Relaxed structures: ZrTi3Si4

A uniaxial stress strained ZrTi3Si4 along [100]. Positive strain is tensile. Indices refer to the conventional cell of the ordered crystal (Cm). The atoms and the rest of the lattice relaxed, so that the only stress is the imposed one.

ZrTi3Si4 (Cm), relaxed in PBEsol (our DFT code):
{"group": "Cm", "cell": {"a": 7.114, "b": 7.251, "c": 5.062, "beta": 110.61}, "sites": [["Si", "2a", 0.4106, 0, 0.1553], ["Si", "2a", 0.4208, 0.5, 0.1751], ["Si", "4b", 0.335, 0.2525, 0.8373], ["Ti", "2a", 0.0549, 0, 0.7152], ["Ti", "4b", 0.1967, 0.2509, 0.2875], ["Zr", "2a", 0.0505, 0.5, 0.7048]]}

ZrTi3Si4 (Cm), relaxed in vdW-DF-cx (VASP):
{"group": "Cm", "cell": {"a": 7.147, "b": 7.266, "c": 5.079, "beta": 110.64}, "sites": [["Si", "2a", 0.4107, 0, 0.1558], ["Si", "2a", 0.4209, 0.5, 0.176], ["Si", "4b", 0.3348, 0.2525, 0.8366], ["Ti", "2a", 0.0548, 0, 0.715], ["Ti", "4b", 0.1968, 0.2509, 0.2878], ["Zr", "2a", 0.0504, 0.5, 0.7046]]}

ZrTi3Si4 (Cm), relaxed in SG4 (VASP):
{"group": "Cm", "cell": {"a": 7.11, "b": 7.252, "c": 5.063, "beta": 110.59}, "sites": [["Si", "2a", 0.4105, 0, 0.1548], ["Si", "2a", 0.4206, 0.5, 0.1743], ["Si", "4b", 0.3351, 0.2525, 0.838], ["Ti", "2a", 0.0547, 0, 0.7147], ["Ti", "4b", 0.1968, 0.251, 0.2878], ["Zr", "2a", 0.0504, 0.5, 0.7046]]}

ZrTi3Si4 (Cm), relaxed in r2SCAN+D3(BJ) (our DFT code):
{"group": "Cm", "cell": {"a": 7.126, "b": 7.242, "c": 5.061, "beta": 110.64}, "sites": [["Si", "2a", 0.4103, 0, 0.1542], ["Si", "2a", 0.4205, 0.5, 0.1737], ["Si", "4b", 0.3353, 0.2525, 0.839], ["Ti", "2a", 0.0547, 0, 0.7148], ["Ti", "4b", 0.1967, 0.2508, 0.2874], ["Zr", "2a", 0.0504, 0.5, 0.7044]]}

ZrTi3Si4 (Cm), relaxed in WC (SIESTA):
{"group": "Cm", "cell": {"a": 7.146, "b": 7.264, "c": 5.079, "beta": 110.62}, "sites": [["Si", "2a", 0.4109, 0, 0.1561], ["Si", "2a", 0.4207, 0.5, 0.1752], ["Si", "4b", 0.3348, 0.2525, 0.8368], ["Ti", "2a", 0.0548, 0, 0.7146], ["Ti", "4b", 0.1968, 0.2507, 0.2879], ["Zr", "2a", 0.0504, 0.5, 0.7048]]}

ZrTi3Si4 (Cm), -2% uniaxial strain along [100], relaxed in r2SCAN (our DFT code):
{"group": "Cm", "cell": {"a": 7.039, "b": 7.338, "c": 5.087, "beta": 110.28}, "sites": [["Si", "2a", 0.4098, 0, 0.1532], ["Si", "2a", 0.4205, 0.5, 0.1721], ["Si", "4b", 0.3357, 0.2522, 0.8409], ["Ti", "2a", 0.0541, 0, 0.7131], ["Ti", "4b", 0.197, 0.2511, 0.2885], ["Zr", "2a", 0.0501, 0.5, 0.7029]]}

ZrTi3Si4 (Cm), -2% uniaxial strain along [100], relaxed in PBEsol (our DFT code):
{"group": "Cm", "cell": {"a": 6.972, "b": 7.313, "c": 5.06, "beta": 110.19}, "sites": [["Si", "2a", 0.4099, 0, 0.154], ["Si", "2a", 0.4208, 0.5, 0.1734], ["Si", "4b", 0.3354, 0.2523, 0.8395], ["Ti", "2a", 0.054, 0, 0.7128], ["Ti", "4b", 0.1972, 0.2513, 0.2892], ["Zr", "2a", 0.05, 0.5, 0.7025]]}

ZrTi3Si4 (Cm), -2% uniaxial strain along [100], relaxed in SG4 (VASP):
{"group": "Cm", "cell": {"a": 6.968, "b": 7.314, "c": 5.061, "beta": 110.17}, "sites": [["Si", "2a", 0.4097, 0, 0.1534], ["Si", "2a", 0.4207, 0.5, 0.1724], ["Si", "4b", 0.3356, 0.2523, 0.8402], ["Ti", "2a", 0.0539, 0, 0.7123], ["Ti", "4b", 0.1973, 0.2514, 0.2895], ["Zr", "2a", 0.0499, 0.5, 0.7023]]}

ZrTi3Si4 (Cm), -2% uniaxial strain along [100], relaxed in r2SCAN+D3(BJ) (our DFT code):
{"group": "Cm", "cell": {"a": 6.983, "b": 7.301, "c": 5.06, "beta": 110.23}, "sites": [["Si", "2a", 0.4096, 0, 0.1528], ["Si", "2a", 0.4205, 0.5, 0.172], ["Si", "4b", 0.3358, 0.2523, 0.8412], ["Ti", "2a", 0.0539, 0, 0.7124], ["Ti", "4b", 0.1972, 0.2513, 0.2891], ["Zr", "2a", 0.0499, 0.5, 0.7021]]}

ZrTi3Si4 (Cm), -2% uniaxial strain along [100], relaxed in HSE06 (our DFT code):
{"group": "Cm", "cell": {"a": 7.002, "b": 7.31, "c": 5.072, "beta": 110.26}, "sites": [["Si", "2a", 0.4103, 0, 0.1547], ["Si", "2a", 0.4207, 0.5, 0.1734], ["Si", "4b", 0.3354, 0.2522, 0.8395], ["Ti", "2a", 0.0536, 0, 0.7116], ["Ti", "4b", 0.1974, 0.2511, 0.2896], ["Zr", "2a", 0.0498, 0.5, 0.7022]]}

ZrTi3Si4 (Cm), -2% uniaxial strain along [100], relaxed in WC (SIESTA):
{"group": "Cm", "cell": {"a": 7.003, "b": 7.327, "c": 5.077, "beta": 110.2}, "sites": [["Si", "2a", 0.4103, 0, 0.1548], ["Si", "2a", 0.4207, 0.5, 0.1735], ["Si", "4b", 0.3353, 0.2523, 0.8389], ["Ti", "2a", 0.0539, 0, 0.7121], ["Ti", "4b", 0.1973, 0.2511, 0.2897], ["Zr", "2a", 0.05, 0.5, 0.7026]]}

ZrTi3Si4 (Cm), -1% uniaxial strain along [100], relaxed in r2SCAN (our DFT code):
{"group": "Cm", "cell": {"a": 7.111, "b": 7.308, "c": 5.087, "beta": 110.49}, "sites": [["Si", "2a", 0.4101, 0, 0.1539], ["Si", "2a", 0.4205, 0.5, 0.1729], ["Si", "4b", 0.3355, 0.2523, 0.8398], ["Ti", "2a", 0.0545, 0, 0.7143], ["Ti", "4b", 0.1968, 0.2509, 0.2876], ["Zr", "2a", 0.0504, 0.5, 0.704]]}

ZrTi3Si4 (Cm), -1% uniaxial strain along [100], relaxed in PBEsol (our DFT code):
{"group": "Cm", "cell": {"a": 7.043, "b": 7.281, "c": 5.061, "beta": 110.4}, "sites": [["Si", "2a", 0.4103, 0, 0.1547], ["Si", "2a", 0.4208, 0.5, 0.1743], ["Si", "4b", 0.3352, 0.2524, 0.8384], ["Ti", "2a", 0.0545, 0, 0.714], ["Ti", "4b", 0.1969, 0.2511, 0.2883], ["Zr", "2a", 0.0503, 0.5, 0.7036]]}

ZrTi3Si4 (Cm), -1% uniaxial strain along [100], relaxed in SG4 (VASP):
{"group": "Cm", "cell": {"a": 7.039, "b": 7.283, "c": 5.062, "beta": 110.38}, "sites": [["Si", "2a", 0.4101, 0, 0.1542], ["Si", "2a", 0.4206, 0.5, 0.1734], ["Si", "4b", 0.3353, 0.2524, 0.8391], ["Ti", "2a", 0.0543, 0, 0.7136], ["Ti", "4b", 0.197, 0.2512, 0.2886], ["Zr", "2a", 0.0502, 0.5, 0.7035]]}

ZrTi3Si4 (Cm), -1% uniaxial strain along [100], relaxed in r2SCAN+D3(BJ) (our DFT code):
{"group": "Cm", "cell": {"a": 7.054, "b": 7.271, "c": 5.06, "beta": 110.44}, "sites": [["Si", "2a", 0.41, 0, 0.1535], ["Si", "2a", 0.4205, 0.5, 0.1729], ["Si", "4b", 0.3356, 0.2524, 0.8401], ["Ti", "2a", 0.0543, 0, 0.7136], ["Ti", "4b", 0.197, 0.251, 0.2883], ["Zr", "2a", 0.0502, 0.5, 0.7033]]}

ZrTi3Si4 (Cm), -1% uniaxial strain along [100], relaxed in HSE06 (our DFT code):
{"group": "Cm", "cell": {"a": 7.073, "b": 7.277, "c": 5.073, "beta": 110.45}, "sites": [["Si", "2a", 0.4105, 0, 0.1553], ["Si", "2a", 0.4206, 0.5, 0.1743], ["Si", "4b", 0.3352, 0.2523, 0.8384], ["Ti", "2a", 0.0541, 0, 0.7126], ["Ti", "4b", 0.1971, 0.2509, 0.289], ["Zr", "2a", 0.0501, 0.5, 0.703]]}

ZrTi3Si4 (Cm), -1% uniaxial strain along [100], relaxed in WC (SIESTA):
{"group": "Cm", "cell": {"a": 7.074, "b": 7.295, "c": 5.078, "beta": 110.41}, "sites": [["Si", "2a", 0.4107, 0, 0.1554], ["Si", "2a", 0.4207, 0.5, 0.1744], ["Si", "4b", 0.335, 0.2524, 0.8378], ["Ti", "2a", 0.0544, 0, 0.7134], ["Ti", "4b", 0.197, 0.2509, 0.2887], ["Zr", "2a", 0.0502, 0.5, 0.7037]]}

ZrTi3Si4 (Cm), +1% uniaxial strain along [100], relaxed in r2SCAN (our DFT code):
{"group": "Cm", "cell": {"a": 7.254, "b": 7.251, "c": 5.089, "beta": 110.9}, "sites": [["Si", "2a", 0.3296, 0, 0.8254], ["Si", "2a", 0.3393, 0.5, 0.8449], ["Si", "4b", 0.4149, 0.2475, 0.1623], ["Ti", "2a", 0.1947, 0, 0.2835], ["Ti", "4b", 0.0537, 0.2506, 0.7139], ["Zr", "2a", 0.1991, 0.5, 0.2938]]}

ZrTi3Si4 (Cm), +1% uniaxial strain along [100], relaxed in PBEsol (our DFT code):
{"group": "Cm", "cell": {"a": 7.185, "b": 7.221, "c": 5.062, "beta": 110.81}, "sites": [["Si", "2a", 0.3292, 0, 0.824], ["Si", "2a", 0.3391, 0.5, 0.844], ["Si", "4b", 0.4153, 0.2474, 0.1638], ["Ti", "2a", 0.1947, 0, 0.2836], ["Ti", "4b", 0.0536, 0.2507, 0.7134], ["Zr", "2a", 0.1993, 0.5, 0.2941]]}

ZrTi3Si4 (Cm), +1% uniaxial strain along [100], relaxed in SG4 (VASP):
{"group": "Cm", "cell": {"a": 7.181, "b": 7.221, "c": 5.063, "beta": 110.8}, "sites": [["Si", "2a", 0.3294, 0, 0.8249], ["Si", "2a", 0.3393, 0.5, 0.8445], ["Si", "4b", 0.4151, 0.2474, 0.163], ["Ti", "2a", 0.1948, 0, 0.2841], ["Ti", "4b", 0.0535, 0.2508, 0.7131], ["Zr", "2a", 0.1993, 0.5, 0.2943]]}

ZrTi3Si4 (Cm), +1% uniaxial strain along [100], relaxed in r2SCAN+D3(BJ) (our DFT code):
{"group": "Cm", "cell": {"a": 7.197, "b": 7.214, "c": 5.062, "beta": 110.85}, "sites": [["Si", "2a", 0.3295, 0, 0.8254], ["Si", "2a", 0.3395, 0.5, 0.8451], ["Si", "4b", 0.4149, 0.2474, 0.1621], ["Ti", "2a", 0.1949, 0, 0.2841], ["Ti", "4b", 0.0535, 0.2507, 0.7134], ["Zr", "2a", 0.1993, 0.5, 0.2945]]}

ZrTi3Si4 (Cm), +1% uniaxial strain along [100], relaxed in HSE06 (our DFT code):
{"group": "Cm", "cell": {"a": 7.216, "b": 7.219, "c": 5.075, "beta": 110.85}, "sites": [["Si", "2a", 0.3294, 0, 0.8242], ["Si", "2a", 0.339, 0.5, 0.8436], ["Si", "4b", 0.4152, 0.2475, 0.1636], ["Ti", "2a", 0.1951, 0, 0.2857], ["Ti", "4b", 0.0533, 0.2506, 0.7121], ["Zr", "2a", 0.1995, 0.5, 0.2951]]}

ZrTi3Si4 (Cm), +1% uniaxial strain along [100], relaxed in WC (SIESTA):
{"group": "Cm", "cell": {"a": 7.217, "b": 7.234, "c": 5.08, "beta": 110.83}, "sites": [["Si", "2a", 0.3293, 0, 0.8239], ["Si", "2a", 0.3388, 0.5, 0.8433], ["Si", "4b", 0.4154, 0.2474, 0.1643], ["Ti", "2a", 0.1948, 0, 0.2843], ["Ti", "4b", 0.0535, 0.2506, 0.713], ["Zr", "2a", 0.1993, 0.5, 0.2941]]}

ZrTi3Si4 (Cm), +2% uniaxial strain along [100], relaxed in r2SCAN (our DFT code):
{"group": "Cm", "cell": {"a": 7.326, "b": 7.224, "c": 5.09, "beta": 111.11}, "sites": [["Si", "2a", 0.3295, 0, 0.8246], ["Si", "2a", 0.3391, 0.5, 0.8442], ["Si", "4b", 0.4152, 0.2474, 0.1633], ["Ti", "2a", 0.1943, 0, 0.2824], ["Ti", "4b", 0.0539, 0.2504, 0.7147], ["Zr", "2a", 0.1989, 0.5, 0.2927]]}

ZrTi3Si4 (Cm), +2% uniaxial strain along [100], relaxed in PBEsol (our DFT code):
{"group": "Cm", "cell": {"a": 7.257, "b": 7.191, "c": 5.063, "beta": 111.02}, "sites": [["Si", "2a", 0.3292, 0, 0.8231], ["Si", "2a", 0.3388, 0.5, 0.8434], ["Si", "4b", 0.4155, 0.2473, 0.1648], ["Ti", "2a", 0.1943, 0, 0.2825], ["Ti", "4b", 0.0538, 0.2506, 0.7142], ["Zr", "2a", 0.199, 0.5, 0.2929]]}

ZrTi3Si4 (Cm), +2% uniaxial strain along [100], relaxed in vdW-DF-cx (VASP):
{"group": "Cm", "cell": {"a": 7.29, "b": 7.207, "c": 5.081, "beta": 111.06}, "sites": [["Si", "2a", 0.329, 0, 0.8223], ["Si", "2a", 0.3387, 0.5, 0.8429], ["Si", "4b", 0.4157, 0.2472, 0.1655], ["Ti", "2a", 0.1943, 0, 0.2827], ["Ti", "4b", 0.0537, 0.2506, 0.7139], ["Zr", "2a", 0.1991, 0.5, 0.2931]]}

ZrTi3Si4 (Cm), +2% uniaxial strain along [100], relaxed in SG4 (VASP):
{"group": "Cm", "cell": {"a": 7.252, "b": 7.192, "c": 5.065, "beta": 111.0}, "sites": [["Si", "2a", 0.3294, 0, 0.8241], ["Si", "2a", 0.339, 0.5, 0.8439], ["Si", "4b", 0.4153, 0.2473, 0.1641], ["Ti", "2a", 0.1944, 0, 0.283], ["Ti", "4b", 0.0537, 0.2506, 0.7139], ["Zr", "2a", 0.1991, 0.5, 0.2932]]}

ZrTi3Si4 (Cm), +2% uniaxial strain along [100], relaxed in r2SCAN+D3(BJ) (our DFT code):
{"group": "Cm", "cell": {"a": 7.268, "b": 7.186, "c": 5.063, "beta": 111.06}, "sites": [["Si", "2a", 0.3294, 0, 0.8246], ["Si", "2a", 0.3392, 0.5, 0.8445], ["Si", "4b", 0.4151, 0.2473, 0.1631], ["Ti", "2a", 0.1945, 0, 0.2829], ["Ti", "4b", 0.0538, 0.2505, 0.7142], ["Zr", "2a", 0.1991, 0.5, 0.2934]]}

ZrTi3Si4 (Cm), +2% uniaxial strain along [100], relaxed in HSE06 (our DFT code):
{"group": "Cm", "cell": {"a": 7.288, "b": 7.191, "c": 5.076, "beta": 111.06}, "sites": [["Si", "2a", 0.3294, 0, 0.8235], ["Si", "2a", 0.3388, 0.5, 0.843], ["Si", "4b", 0.4154, 0.2474, 0.1645], ["Ti", "2a", 0.1948, 0, 0.2848], ["Ti", "4b", 0.0535, 0.2504, 0.7127], ["Zr", "2a", 0.1993, 0.5, 0.2942]]}

ZrTi3Si4 (Cm), +2% uniaxial strain along [100], relaxed in WC (SIESTA):
{"group": "Cm", "cell": {"a": 7.289, "b": 7.204, "c": 5.081, "beta": 111.03}, "sites": [["Si", "2a", 0.3292, 0, 0.8231], ["Si", "2a", 0.3385, 0.5, 0.8426], ["Si", "4b", 0.4157, 0.2473, 0.1653], ["Ti", "2a", 0.1944, 0, 0.2831], ["Ti", "4b", 0.0537, 0.2504, 0.7138], ["Zr", "2a", 0.1991, 0.5, 0.2929]]}

ZrTi3Si4 (Cm), +2% uniaxial strain along [100], other dimensions held, relaxed in r2SCAN (our DFT code):
{"group": "Cm", "cell": {"a": 7.326, "b": 7.28, "c": 5.101, "beta": 111.07}, "sites": [["Si", "2a", 0.3295, 0, 0.8252], ["Si", "2a", 0.3392, 0.5, 0.8445], ["Si", "4b", 0.4151, 0.2475, 0.1629], ["Ti", "2a", 0.1944, 0, 0.2824], ["Ti", "4b", 0.0539, 0.2505, 0.7148], ["Zr", "2a", 0.1988, 0.5, 0.2926]]}

ZrTi3Si4 (Cm), +2% uniaxial strain along [100], other dimensions held, relaxed in PBEsol (our DFT code):
{"group": "Cm", "cell": {"a": 7.257, "b": 7.251, "c": 5.074, "beta": 110.99}, "sites": [["Si", "2a", 0.3292, 0, 0.8237], ["Si", "2a", 0.339, 0.5, 0.8436], ["Si", "4b", 0.4154, 0.2474, 0.1644], ["Ti", "2a", 0.1944, 0, 0.2825], ["Ti", "4b", 0.0538, 0.2506, 0.7144], ["Zr", "2a", 0.1989, 0.5, 0.2927]]}

ZrTi3Si4 (Cm), +2% uniaxial strain along [100], other dimensions held, relaxed in SG4 (VASP):
{"group": "Cm", "cell": {"a": 7.252, "b": 7.252, "c": 5.075, "beta": 110.97}, "sites": [["Si", "2a", 0.3294, 0, 0.8247], ["Si", "2a", 0.3391, 0.5, 0.8442], ["Si", "4b", 0.4152, 0.2475, 0.1636], ["Ti", "2a", 0.1946, 0, 0.283], ["Ti", "4b", 0.0537, 0.2507, 0.714], ["Zr", "2a", 0.199, 0.5, 0.293]]}

ZrTi3Si4 (Cm), +2% uniaxial strain along [100], other dimensions held, relaxed in r2SCAN+D3(BJ) (our DFT code):
{"group": "Cm", "cell": {"a": 7.268, "b": 7.242, "c": 5.074, "beta": 111.02}, "sites": [["Si", "2a", 0.3295, 0, 0.8252], ["Si", "2a", 0.3393, 0.5, 0.8448], ["Si", "4b", 0.415, 0.2475, 0.1627], ["Ti", "2a", 0.1946, 0, 0.283], ["Ti", "4b", 0.0538, 0.2506, 0.7143], ["Zr", "2a", 0.199, 0.5, 0.2932]]}

ZrTi3Si4 (Cm), +2% uniaxial strain along [100], other dimensions held, relaxed in HSE06 (our DFT code):
{"group": "Cm", "cell": {"a": 7.288, "b": 7.247, "c": 5.087, "beta": 111.03}, "sites": [["Si", "2a", 0.3294, 0, 0.824], ["Si", "2a", 0.3389, 0.5, 0.8433], ["Si", "4b", 0.4153, 0.2475, 0.1641], ["Ti", "2a", 0.1949, 0, 0.2849], ["Ti", "4b", 0.0535, 0.2505, 0.7128], ["Zr", "2a", 0.1992, 0.5, 0.294]]}

ZrTi3Si4 (Cm), +2% uniaxial strain along [100], other dimensions held, relaxed in WC (SIESTA):
{"group": "Cm", "cell": {"a": 7.289, "b": 7.264, "c": 5.092, "beta": 111.0}, "sites": [["Si", "2a", 0.3293, 0, 0.8237], ["Si", "2a", 0.3387, 0.5, 0.8429], ["Si", "4b", 0.4156, 0.2474, 0.1649], ["Ti", "2a", 0.1945, 0, 0.2831], ["Ti", "4b", 0.0537, 0.2505, 0.7139], ["Zr", "2a", 0.199, 0.5, 0.2927]]}
